Relaxed structures: SnPtSe4

One point defect at a time was put into SnPtSe4: Se vacancy (site 1 of 4); Sn-on-Se antisite (site 1 of 4); Pt vacancy. The perfect cell has 48 atoms. Its lattice was held, and the atoms relaxed.

SnPtSe4 (P-3m1), relaxed in r2SCAN+D3(BJ):
{"group": "P-3m1", "cell": {"a": 3.773, "c": 22.897}, "sites": [["Pt", "2c", 0, 0, 0.1109], ["Se", "2d", "1/3", "2/3", 0.0557], ["Se", "2d", "1/3", "2/3", 0.2932], ["Se", "2d", "1/3", "2/3", 0.5677], ["Se", "2d", "1/3", "2/3", 0.8331], ["Sn", "2c", 0, 0, 0.3629]]}

A neutral Se vacancy (site 1 of 4) in SnPtSe4 (P-3m1), 48-atom cell, relaxed in r2SCAN+D3(BJ):
{"group": "P3m1", "cell": {"a": 7.547, "c": 22.897}, "sites": [["Pt", "1a", 0, 0, 0.1077], ["Pt", "1a", 0, 0, 0.8885], ["Pt", "3d", 0.5, 0, 0.109], ["Pt", "3d", 0.5033, 0.0066, 0.8907], ["Se", "1b", "1/3", "2/3", 0.0535], ["Se", "1b", "1/3", "2/3", 0.2927], ["Se", "1b", "1/3", "2/3", 0.5698], ["Se", "1c", "2/3", "1/3", 0.1652], ["Se", "1c", "2/3", "1/3", 0.4322], ["Se", "1c", "2/3", "1/3", 0.7089], ["Se", "1c", "2/3", "1/3", 0.948], ["Se", "3d", 0.166, 0.3319, 0.1643], ["Se", "3d", 0.1667, 0.3335, 0.4321], ["Se", "3d", 0.169, 0.338, 0.7099], ["Se", "3d", 0.169, 0.3381, 0.942], ["Se", "3d", 0.331, 0.1655, 0.5707], ["Se", "3d", 0.3332, 0.1666, 0.2929], ["Se", "3d", 0.336, 0.168, 0.8332], ["Se", "3d", 0.3364, 0.1682, 0.0532], ["Sn", "1a", 0, 0, 0.3627], ["Sn", "1a", 0, 0, 0.6418], ["Sn", "3d", 0.0003, 0.5001, 0.6394], ["Sn", "3d", 0.5, 0.0001, 0.3626]]}

A neutral Se vacancy (site 1 of 4) in SnPtSe4 (P-3m1), 48-atom cell, relaxed in rVV10:
{"group": "P3m1", "cell": {"a": 7.756, "c": 22.311}, "sites": [["Pt", "1a", 0, 0, 0.1107], ["Pt", "1a", 0, 0, 0.8853], ["Pt", "3d", 0, 0.5, 0.112], ["Pt", "3d", 0.5029, 0.0058, 0.8874], ["Se", "1b", "1/3", "2/3", 0.054], ["Se", "1b", "1/3", "2/3", 0.2889], ["Se", "1b", "1/3", "2/3", 0.5652], ["Se", "1c", "2/3", "1/3", 0.1706], ["Se", "1c", "2/3", "1/3", 0.436], ["Se", "1c", "2/3", "1/3", 0.7117], ["Se", "1c", "2/3", "1/3", 0.947], ["Se", "3d", 0.1661, 0.3323, 0.1693], ["Se", "3d", 0.1667, 0.3334, 0.4357], ["Se", "3d", 0.1695, 0.339, 0.9408], ["Se", "3d", 0.1715, 0.3431, 0.7137], ["Se", "3d", 0.3287, 0.1643, 0.567], ["Se", "3d", 0.333, 0.1665, 0.2892], ["Se", "3d", 0.3359, 0.1679, 0.8281], ["Se", "3d", 0.3367, 0.1683, 0.0539], ["Sn", "1a", 0, 0, 0.363], ["Sn", "1a", 0, 0, 0.6437], ["Sn", "3d", 0.0002, 0.5001, 0.6383], ["Sn", "3d", 0.5001, 0.0003, 0.3628]]}

A neutral Sn-on-Se antisite (site 1 of 4) in SnPtSe4 (P-3m1), 48-atom cell, relaxed in r2SCAN+D3(BJ):
{"group": "P3m1", "cell": {"a": 7.547, "c": 22.897}, "sites": [["Pt", "1a", 0, 0, 0.1063], ["Pt", "1a", 0, 0, 0.8852], ["Pt", "3d", 0.0001, 0.5, 0.1063], ["Pt", "3d", 0.5041, 0.0081, 0.8856], ["Se", "1b", "1/3", "2/3", 0.0511], ["Se", "1b", "1/3", "2/3", 0.2939], ["Se", "1b", "1/3", "2/3", 0.5745], ["Se", "1c", "2/3", "1/3", 0.1625], ["Se", "1c", "2/3", "1/3", 0.4332], ["Se", "1c", "2/3", "1/3", 0.7135], ["Se", "1c", "2/3", "1/3", 0.9539], ["Se", "3d", 0.1667, 0.3334, 0.4334], ["Se", "3d", 0.1668, 0.3335, 0.1622], ["Se", "3d", 0.1688, 0.3376, 0.9386], ["Se", "3d", 0.169, 0.3379, 0.7152], ["Se", "3d", 0.3331, 0.1665, 0.2939], ["Se", "3d", 0.335, 0.1675, 0.0509], ["Se", "3d", 0.3351, 0.1676, 0.5744], ["Se", "3d", 0.3371, 0.1685, 0.831], ["Sn", "1a", 0, 0, 0.3638], ["Sn", "1a", 0, 0, 0.6431], ["Sn", "1b", "1/3", "2/3", 0.8216], ["Sn", "3d", 0, 0.5, 0.3636], ["Sn", "3d", 0.5, 0.0001, 0.644]]}

A neutral Sn-on-Se antisite (site 1 of 4) in SnPtSe4 (P-3m1), 48-atom cell, relaxed in rVV10:
{"group": "P3m1", "cell": {"a": 7.756, "c": 22.311}, "sites": [["Pt", "1a", 0, 0, 0.1114], ["Pt", "1a", 0, 0, 0.8856], ["Pt", "3d", 0.0002, 0.5001, 0.1116], ["Pt", "3d", 0.5036, 0.0072, 0.886], ["Se", "1b", "1/3", "2/3", 0.054], ["Se", "1b", "1/3", "2/3", 0.2892], ["Se", "1b", "1/3", "2/3", 0.5668], ["Se", "1c", "2/3", "1/3", 0.17], ["Se", "1c", "2/3", "1/3", 0.4357], ["Se", "1c", "2/3", "1/3", 0.7131], ["Se", "1c", "2/3", "1/3", 0.9563], ["Se", "3d", 0.1667, 0.3335, 0.1693], ["Se", "3d", 0.1669, 0.3338, 0.4361], ["Se", "3d", 0.1685, 0.3371, 0.7146], ["Se", "3d", 0.1688, 0.3377, 0.9412], ["Se", "3d", 0.3327, 0.1663, 0.2893], ["Se", "3d", 0.3353, 0.1676, 0.0541], ["Se", "3d", 0.3357, 0.1678, 0.5662], ["Se", "3d", 0.3375, 0.1688, 0.8292], ["Sn", "1a", 0, 0, 0.3633], ["Sn", "1a", 0, 0, 0.6371], ["Sn", "1b", "1/3", "2/3", 0.8178], ["Sn", "3d", 0.5, 0, 0.3628], ["Sn", "3d", 0.5, 0.0001, 0.6396]]}

A neutral Pt vacancy in SnPtSe4 (P-3m1), 48-atom cell, relaxed in r2SCAN+D3(BJ):
47
Lattice="7.5469 0 0 -3.7734 6.5358 0 0 0 22.8965" pbc="T T T"
Se -0.013 4.465 1.232
Se 1.861 1.153 1.269
Se 5.649 1.178 1.268
Se 3.749 4.435 1.26
Pt -0.024 0.076 2.54
Pt 3.763 0.092 2.548
Pt 1.865 3.348 2.523
Pt -1.906 3.352 2.522
Se -0.024 2.263 3.797
Se 3.754 2.293 3.816
Se -1.895 5.53 3.807
Se 1.859 5.516 3.81
Se 1.91 1.156 6.718
Se 5.683 1.155 6.718
Se 0.02 4.419 6.719
Se 3.799 4.427 6.721
Sn 0.025 0.063 8.317
Sn 3.8 0.063 8.313
Sn -1.861 3.332 8.316
Sn 1.913 3.332 8.313
Se 0.029 2.239 9.904
Se 3.804 2.24 9.903
Se -1.856 5.51 9.907
Se 1.912 5.506 9.903
Se 1.998 1.12 13.035
Se 5.757 1.082 13.011
Se 0.107 4.373 13.034
Se 3.85 4.379 13.019
Sn 0.102 0.013 14.604
Sn 3.879 0.017 14.624
Sn -1.792 3.282 14.588
Sn 1.992 3.28 14.645
Se 0.082 2.175 16.203
Se 3.928 2.21 16.228
Se -1.785 5.474 16.2
Se 1.992 5.458 16.227
Se 1.873 1.214 18.887
Se -0.131 4.102 19.038
Se 3.916 4.227 19.168
Se 5.673 0.518 19.516
Pt 1.854 3.262 20.339
Pt -0.393 6.319 20.251
Pt 5.63 2.84 20.386
Se -2.429 5.201 21.107
Se 1.654 5.53 21.483
Se 3.592 1.954 21.6
Se 0.067 2.199 21.743

A neutral Pt vacancy in SnPtSe4 (P-3m1), 48-atom cell, relaxed in rVV10:
47
Lattice="7.7561 0 0 -3.8781 6.717 0 0 0 22.311" pbc="T T T"
Se 0.058 4.507 1.141
Se 1.982 1.13 1.193
Se 5.863 1.152 1.193
Se 3.914 4.5 1.185
Pt 0.038 0.019 2.478
Pt 3.929 0.032 2.484
Pt -1.9 3.383 2.464
Pt 1.982 3.378 2.473
Se 0.033 2.264 3.758
Se 3.92 2.295 3.783
Se -1.882 5.626 3.756
Se 1.97 5.613 3.765
Se 1.954 1.154 6.454
Se 5.828 1.153 6.456
Se 0.007 4.506 6.453
Se 3.894 4.517 6.456
Sn 0.006 0.03 8.106
Sn 3.887 0.031 8.097
Sn -1.932 3.391 8.103
Sn 1.948 3.392 8.094
Se 0.005 2.269 9.73
Se 3.883 2.273 9.724
Se -1.933 5.632 9.735
Se 1.935 5.625 9.728
Se 5.765 1.133 12.645
Se 1.92 1.184 12.673
Se -0.038 4.501 12.682
Se 3.805 4.514 12.653
Sn 7.725 0.032 14.25
Sn 3.85 0.025 14.296
Sn 1.901 3.391 14.344
Sn 5.764 3.394 14.276
Se -0.064 2.227 15.941
Se 1.93 5.639 15.946
Se -1.964 5.667 15.923
Se 3.903 2.313 16.026
Se 1.963 1.26 18.339
Se -0.031 4.329 18.421
Se 4.09 4.383 18.545
Se 5.924 0.677 18.868
Pt 2.015 3.427 19.735
Pt -0.265 6.597 19.681
Pt 5.893 3.044 19.795
Se -2.323 5.437 20.62
Se 1.815 5.718 20.911
Se 3.808 2.113 21.043
Se 0.164 2.302 21.128
